Relaxed structures: Mo2STe3

One point defect at a time was put into Mo2STe3: S-on-Mo antisite (next to 6 Te); S interstitial. The perfect cell has 24 atoms. Its lattice was held, and the atoms relaxed.

A neutral S-on-Mo antisite (next to 6 Te) in Mo2STe3 (P3m1), 24-atom cell, relaxed in rev-vdW-DF2 (VASP):
24
Lattice="6.8773 0 0 -3.4387 5.9559 0 0 0 13.6085" pbc="T T T"
Te -0.003 4.268 1.193
Te 1.627 0.921 1.623
Te 5.245 0.921 1.623
Te 3.436 3.858 1.888
Mo 3.436 1.626 3.494
Mo -1.372 4.915 3.499
Mo 1.367 4.915 3.499
S -0.003 2.917 3.562
Te 3.436 3.854 5.12
Te 1.644 0.911 5.381
Te 5.227 0.911 5.381
Te -0.003 4.296 5.815
S -0.003 1.945 8.515
S 3.436 1.925 8.489
S -1.735 4.914 8.516
S 1.729 4.914 8.516
Mo 1.72 0.949 9.95
Mo 5.152 0.949 9.95
Mo 3.436 3.899 9.94
Mo -0.003 3.928 9.962
Te -0.003 1.937 11.828
Te 3.436 1.931 11.849
Te -1.748 4.914 11.818
Te 1.743 4.914 11.818

A neutral S interstitial in Mo2STe3 (P3m1), 24-atom cell, spin-polarized, relaxed in rev-vdW-DF2 (VASP):
25
Lattice="6.8773 0 0 -3.4387 5.9559 0 0 0 13.6085" pbc="T T T"
Te 3.569 4.024 1.729
Te 1.872 1.048 1.793
Te 0.143 4.043 1.793
Te 5.245 1.021 2.081
Mo -1.607 5.006 3.629
Mo 0.205 2.082 3.666
Mo 3.486 2.112 3.676
Mo 1.871 4.909 3.676
Te 5.277 1.04 5.428
Te 1.846 1.022 5.502
Te 0.108 4.033 5.502
Te 3.581 4.031 5.533
S -0.004 1.961 8.093
S 3.431 1.981 8.213
S -1.748 4.925 8.226
S 1.73 4.926 8.213
Mo 1.699 0.965 9.588
Mo 5.155 0.969 9.588
Mo -0.015 3.934 9.588
Mo 3.422 3.939 9.694
S 0.015 1.972 10.882
Te 3.415 1.925 11.531
Te -1.715 4.944 11.544
Te 1.674 4.94 11.531
Te -0.607 1.613 13.224
